Relaxed structures: Nb4AsP3

One point defect at a time was put into Nb4AsP3: As vacancy (site 1 of 2); Nb vacancy (site 6 of 6). The perfect cell has 32 atoms. Its lattice was held, and the atoms relaxed.

Nb4AsP3 (Pmm2), relaxed in r2SCAN (VASP):
{"group": "Pmm2", "cell": {"a": 3.357, "b": 6.731, "c": 11.574}, "sites": [["As", "1a", 0, 0, 0.0857], ["As", "1d", 0.5, 0.5, 0.8272], ["Nb", "1a", 0, 0, 0.4993], ["Nb", "1b", 0, 0.5, 0.5005], ["Nb", "1c", 0.5, 0, 0.2573], ["Nb", "1d", 0.5, 0.5, 0.2511], ["Nb", "2g", 0, 0.2399, 0.7457], ["Nb", "2h", 0.5, 0.2548, 0.9998], ["P", "1b", 0, 0.5, 0.0833], ["P", "1c", 0.5, 0, 0.8344], ["P", "2g", 0, 0.252, 0.3347], ["P", "2h", 0.5, 0.249, 0.581]]}

Nb4AsP3 (Pmm2), relaxed in PBEsol (GPAW):
{"group": "Pmm2", "cell": {"a": 3.343, "b": 6.708, "c": 11.371}, "sites": [["As", "1a", 0, 0, 0.0852], ["As", "1d", 0.5, 0.5, 0.8263], ["Nb", "1a", 0, 0, 0.4995], ["Nb", "1b", 0, 0.5, 0.5008], ["Nb", "1c", 0.5, 0, 0.2581], ["Nb", "1d", 0.5, 0.5, 0.2522], ["Nb", "2g", 0, 0.2396, 0.7454], ["Nb", "2h", 0.5, 0.2551, 0.0002], ["P", "1b", 0, 0.5, 0.0833], ["P", "1c", 0.5, 0, 0.8344], ["P", "2g", 0, 0.2517, 0.3346], ["P", "2h", 0.5, 0.2489, 0.5805]]}

A neutral As vacancy (site 1 of 2) in Nb4AsP3 (Pmm2), 32-atom cell, relaxed in r2SCAN (VASP):
{"group": "Amm2", "cell": {"a": 6.731, "b": 6.715, "c": 23.149}, "sites": [["As", "2a", 0, 0, 0.0428], ["As", "4e", 0.5, 0.2492, 0.9147], ["Nb", "2a", 0, 0, 0.2488], ["Nb", "2a", 0, 0, 0.7489], ["Nb", "2b", 0.5, 0, 0.2502], ["Nb", "2b", 0.5, 0, 0.7495], ["Nb", "4c", 0.2391, 0, 0.8734], ["Nb", "4c", 0.24, 0, 0.3727], ["Nb", "4d", 0, 0.2495, 0.128], ["Nb", "4e", 0.5, 0.2499, 0.6254], ["Nb", "8f", 0.2553, 0.2488, 0.5008], ["P", "2b", 0.5, 0, 0.0407], ["P", "2b", 0.5, 0, 0.542], ["P", "4c", 0.2465, 0, 0.6653], ["P", "4c", 0.2517, 0, 0.1672], ["P", "4d", 0, 0.247, 0.4187], ["P", "8f", 0.2485, 0.2489, 0.7905]]}

A neutral As vacancy (site 1 of 2) in Nb4AsP3 (Pmm2), 32-atom cell, relaxed in PBEsol (GPAW):
{"group": "Amm2", "cell": {"a": 6.708, "b": 6.686, "c": 22.742}, "sites": [["As", "2a", 0, 0, 0.0423], ["As", "4e", 0.5, 0.2493, 0.9147], ["Nb", "2a", 0, 0, 0.2491], ["Nb", "2a", 0, 0, 0.7494], ["Nb", "2b", 0.5, 0, 0.2508], ["Nb", "2b", 0.5, 0, 0.7498], ["Nb", "4c", 0.2394, 0, 0.8733], ["Nb", "4c", 0.2404, 0, 0.3726], ["Nb", "4d", 0, 0.2494, 0.6278], ["Nb", "4e", 0.5, 0.2495, 0.1257], ["Nb", "8f", 0.2536, 0.2475, 0.5011], ["P", "2b", 0.5, 0, 0.0404], ["P", "2b", 0.5, 0, 0.542], ["P", "4c", 0.2474, 0, 0.6653], ["P", "4c", 0.2508, 0, 0.1668], ["P", "4d", 0, 0.247, 0.4184], ["P", "8f", 0.2484, 0.2491, 0.7902]]}

A neutral Nb vacancy (site 6 of 6) in Nb4AsP3 (Pmm2), 32-atom cell, relaxed in r2SCAN (VASP):
{"group": "Amm2", "cell": {"a": 6.731, "b": 6.715, "c": 23.149}, "sites": [["As", "2b", 0.5, 0, 0.1631], ["As", "2b", 0.5, 0, 0.6634], ["As", "4d", 0, 0.2446, 0.2929], ["Nb", "2a", 0, 0, 0.3803], ["Nb", "2a", 0, 0, 0.8791], ["Nb", "2b", 0.5, 0, 0.876], ["Nb", "4c", 0.2566, 0, 0.2494], ["Nb", "4c", 0.2585, 0, 0.7501], ["Nb", "4d", 0, 0.2475, 0.4992], ["Nb", "4e", 0.5, 0.2428, 0.9988], ["Nb", "8f", 0.2393, 0.2499, 0.1226], ["P", "2a", 0, 0, 0.1677], ["P", "2a", 0, 0, 0.6679], ["P", "4c", 0.2466, 0, 0.0406], ["P", "4c", 0.2542, 0, 0.5399], ["P", "4e", 0.5, 0.2454, 0.7934], ["P", "8f", 0.2487, 0.2497, 0.4171]]}

A neutral Nb vacancy (site 6 of 6) in Nb4AsP3 (Pmm2), 32-atom cell, relaxed in PBEsol (GPAW):
{"group": "Amm2", "cell": {"a": 6.708, "b": 6.686, "c": 22.742}, "sites": [["As", "2b", 0.5, 0, 0.1628], ["As", "2b", 0.5, 0, 0.663], ["As", "4d", 0, 0.2464, 0.2925], ["Nb", "2a", 0, 0, 0.3798], ["Nb", "2a", 0, 0, 0.8794], ["Nb", "2b", 0.5, 0, 0.8767], ["Nb", "4c", 0.2571, 0, 0.2498], ["Nb", "4c", 0.2597, 0, 0.7505], ["Nb", "4d", 0, 0.2476, 0.4992], ["Nb", "4e", 0.5, 0.2444, 0.9991], ["Nb", "8f", 0.2386, 0.2498, 0.1227], ["P", "2a", 0, 0, 0.168], ["P", "2a", 0, 0, 0.6683], ["P", "4c", 0.2463, 0, 0.04], ["P", "4c", 0.2542, 0, 0.5396], ["P", "4e", 0.5, 0.2482, 0.795], ["P", "8f", 0.2513, 0.2465, 0.4162]]}
